Relaxed structures: CoAu2CuSn4

In CoAu2CuSn4, every Au atom was replaced by Ni, Pd or Ag. Each began in the structure of CoAu2CuSn4, and the atoms and the lattice relaxed within its symmetry.

CoAu2CuSn4 (P3m1), relaxed in PBEsol:
{"group": "P3m1", "cell": {"a": 4.12, "c": 10.704}, "sites": [["Au", "1a", 0, 0, 0.2613], ["Au", "1a", 0, 0, 0.9856], ["Co", "1a", 0, 0, 0.7414], ["Cu", "1a", 0, 0, 0.5133], ["Sn", "1b", "1/3", "2/3", 0.1237], ["Sn", "1b", "1/3", "2/3", 0.637], ["Sn", "1c", "2/3", "1/3", 0.3976], ["Sn", "1c", "2/3", "1/3", 0.8402]]}

CoAu2CuSn4 (P3m1), relaxed in r2SCAN+rVV10:
{"group": "P3m1", "cell": {"a": 4.119, "c": 10.741}, "sites": [["Au", "1a", 0, 0, 0.2615], ["Au", "1a", 0, 0, 0.9855], ["Co", "1a", 0, 0, 0.7415], ["Cu", "1a", 0, 0, 0.5136], ["Sn", "1b", "1/3", "2/3", 0.1239], ["Sn", "1b", "1/3", "2/3", 0.637], ["Sn", "1c", "2/3", "1/3", 0.3975], ["Sn", "1c", "2/3", "1/3", 0.8395]]}

CoNi2CuSn4 (P3m1), relaxed in PBEsol:
{"group": "P3m1", "cell": {"a": 3.962, "c": 10.015}, "sites": [["Co", "1a", 0, 0, 0.7512], ["Cu", "1a", 0, 0, 0.5001], ["Ni", "1a", 0, 0, 0.2489], ["Ni", "1a", 0, 0, 0.9998], ["Sn", "1b", "1/3", "2/3", 0.1226], ["Sn", "1b", "1/3", "2/3", 0.6376], ["Sn", "1c", "2/3", "1/3", 0.3658], ["Sn", "1c", "2/3", "1/3", 0.874]]}

CoNi2CuSn4 (P3m1), relaxed in r2SCAN+rVV10:
{"group": "P3m1", "cell": {"a": 3.964, "c": 10.038}, "sites": [["Co", "1a", 0, 0, 0.7512], ["Cu", "1a", 0, 0, 0.5], ["Ni", "1a", 0, 0, 0.2489], ["Ni", "1a", 0, 0, 0.9999], ["Sn", "1b", "1/3", "2/3", 0.1226], ["Sn", "1b", "1/3", "2/3", 0.6379], ["Sn", "1c", "2/3", "1/3", 0.3653], ["Sn", "1c", "2/3", "1/3", 0.8742]]}

CoPd2CuSn4 (P3m1), relaxed in PBEsol:
{"group": "P3m1", "cell": {"a": 4.032, "c": 10.521}, "sites": [["Co", "1a", 0, 0, 0.7424], ["Cu", "1a", 0, 0, 0.5082], ["Pd", "1a", 0, 0, 0.2571], ["Pd", "1a", 0, 0, 0.9922], ["Sn", "1b", "1/3", "2/3", 0.1224], ["Sn", "1b", "1/3", "2/3", 0.6367], ["Sn", "1c", "2/3", "1/3", 0.3869], ["Sn", "1c", "2/3", "1/3", 0.8542]]}

CoPd2CuSn4 (P3m1), relaxed in r2SCAN+rVV10:
{"group": "P3m1", "cell": {"a": 4.032, "c": 10.565}, "sites": [["Co", "1a", 0, 0, 0.7422], ["Cu", "1a", 0, 0, 0.5084], ["Pd", "1a", 0, 0, 0.2574], ["Pd", "1a", 0, 0, 0.9922], ["Sn", "1b", "1/3", "2/3", 0.1223], ["Sn", "1b", "1/3", "2/3", 0.6367], ["Sn", "1c", "2/3", "1/3", 0.3876], ["Sn", "1c", "2/3", "1/3", 0.8534]]}

CoAg2CuSn4 (P3m1), relaxed in PBEsol:
{"group": "P3m1", "cell": {"a": 4.1, "c": 10.817}, "sites": [["Ag", "1a", 0, 0, 0.2609], ["Ag", "1a", 0, 0, 0.9867], ["Co", "1a", 0, 0, 0.7404], ["Cu", "1a", 0, 0, 0.5132], ["Sn", "1b", "1/3", "2/3", 0.125], ["Sn", "1b", "1/3", "2/3", 0.6361], ["Sn", "1c", "2/3", "1/3", 0.3998], ["Sn", "1c", "2/3", "1/3", 0.8379]]}

CoAg2CuSn4 (P3m1), relaxed in r2SCAN+rVV10:
{"group": "P3m1", "cell": {"a": 4.105, "c": 10.875}, "sites": [["Ag", "1a", 0, 0, 0.2615], ["Ag", "1a", 0, 0, 0.9864], ["Co", "1a", 0, 0, 0.7401], ["Cu", "1a", 0, 0, 0.5136], ["Sn", "1b", "1/3", "2/3", 0.1256], ["Sn", "1b", "1/3", "2/3", 0.6359], ["Sn", "1c", "2/3", "1/3", 0.4009], ["Sn", "1c", "2/3", "1/3", 0.8359]]}

CoPd2CuSn4 (P3m1), held on the lattice of CoAu2CuSn4, relaxed in r2SCAN:
{"group": "P3m1", "cell": {"a": 4.14, "c": 10.793}, "sites": [["Co", "1a", 0, 0, 0.7424], ["Cu", "1a", 0, 0, 0.5088], ["Pd", "1a", 0, 0, 0.2571], ["Pd", "1a", 0, 0, 0.9921], ["Sn", "1b", "1/3", "2/3", 0.1213], ["Sn", "1b", "1/3", "2/3", 0.6403], ["Sn", "1c", "2/3", "1/3", 0.3849], ["Sn", "1c", "2/3", "1/3", 0.8532]]}

CoPd2CuSn4 (P3m1), held on the lattice of CoAu2CuSn4, relaxed in PBEsol:
{"group": "P3m1", "cell": {"a": 4.12, "c": 10.704}, "sites": [["Co", "1a", 0, 0, 0.7426], ["Cu", "1a", 0, 0, 0.5085], ["Pd", "1a", 0, 0, 0.2567], ["Pd", "1a", 0, 0, 0.992], ["Sn", "1b", "1/3", "2/3", 0.1216], ["Sn", "1b", "1/3", "2/3", 0.6394], ["Sn", "1c", "2/3", "1/3", 0.3846], ["Sn", "1c", "2/3", "1/3", 0.8546]]}

CoPd2CuSn4 (P3m1), held on the lattice of CoAu2CuSn4, relaxed in r2SCAN+rVV10:
{"group": "P3m1", "cell": {"a": 4.119, "c": 10.74}, "sites": [["Co", "1a", 0, 0, 0.7424], ["Cu", "1a", 0, 0, 0.5086], ["Pd", "1a", 0, 0, 0.2571], ["Pd", "1a", 0, 0, 0.9921], ["Sn", "1b", "1/3", "2/3", 0.1215], ["Sn", "1b", "1/3", "2/3", 0.6394], ["Sn", "1c", "2/3", "1/3", 0.3853], ["Sn", "1c", "2/3", "1/3", 0.8535]]}
